Computed properties of La2Mg5Zn3 (C2)

This crystal was built from LaZn4 (Cmcm) by replacing 62.5% of the Zn by Ag in an ordered pattern, then replacing Ag by Mg.

How was it computed?
VASP relaxed the cell in r2SCAN, with PBE PAW potentials (Mg, Zn, La), a 450 eV cutoff, Gaussian smearing of 0.1 eV. That geometry also served for v2-sregTM (VASP). A copy was also relaxed with PBEsol (VASP) and the machine-learned potential MACE-MPA-0.

Computing times, on virtual CPUs of a shared Intel Xeon server
Method | k-points | One run
r2SCAN (VASP) | 6×6×5 | not given
r2SCAN (GPAW) | 6×6×5 | 49 min on 8 CPUs
PBEsol (VASP) | 6×6×5 | not given
v2-sregTM (VASP) | 6×6×5 | not given
MACE-MPA-0 | n/a | under 1 s on 1 CPU
One run is the wall time to compute the 10-atom cell from scratch, at fixed geometry with those k-points, plus any analysis of its bands, orbitals and charges, which differs between methods.

A machine-learned potential finds that this structure, once disturbed, distorts and gains at least 21 meV per atom. v2-sregTM is a simplified and regularised form of Tao and Mo's meta-GGA. The density of states is a broadened average over interpolated bands, and can be 20% or more from the value at the Fermi level itself.

Where are the atoms?
The crystal is monoclinic (C2). Its primitive cell in fractional coordinates:
a, b, c = 6.542, 6.542, 6.336 Å; α, β, γ = 89.1°, 90.9°, 117.2°
Mg 0.3594 0.6768 0.7422
Mg 0.6768 0.3594 0.2578
Mg 0.0647 0.8968 0.7231
Mg 0.8968 0.0647 0.2769
Mg 0.2946 0.2946 0
Zn 0.3016 0.3016 0.5
Zn 0.6783 0.6783 0.5
Zn 0.7094 0.7094 0
La 0.7737 0.2446 0.7581
La 0.2446 0.7737 0.2419

What does the calculation predict?
Method | Formation energy (eV/atom) | Volume per atom (Å³) | Density of states at E_F (states/eV per atom)
r2SCAN | −0.103 | 24.11 | 0.71
PBEsol | −0.055 | 23.50 | 0.80
MACE-MPA-0 | −0.097 | 24.70 | n/a
v2-sregTM | n/a | n/a | 0.79

It has no band gap in r2SCAN, and the states at the Fermi level are mainly La d and Zn p.

What is known of its stability?
At 0 K, MACE-MPA-0 finds it unstable, with imaginary vibration at the zone centre (down to 49i cm⁻¹).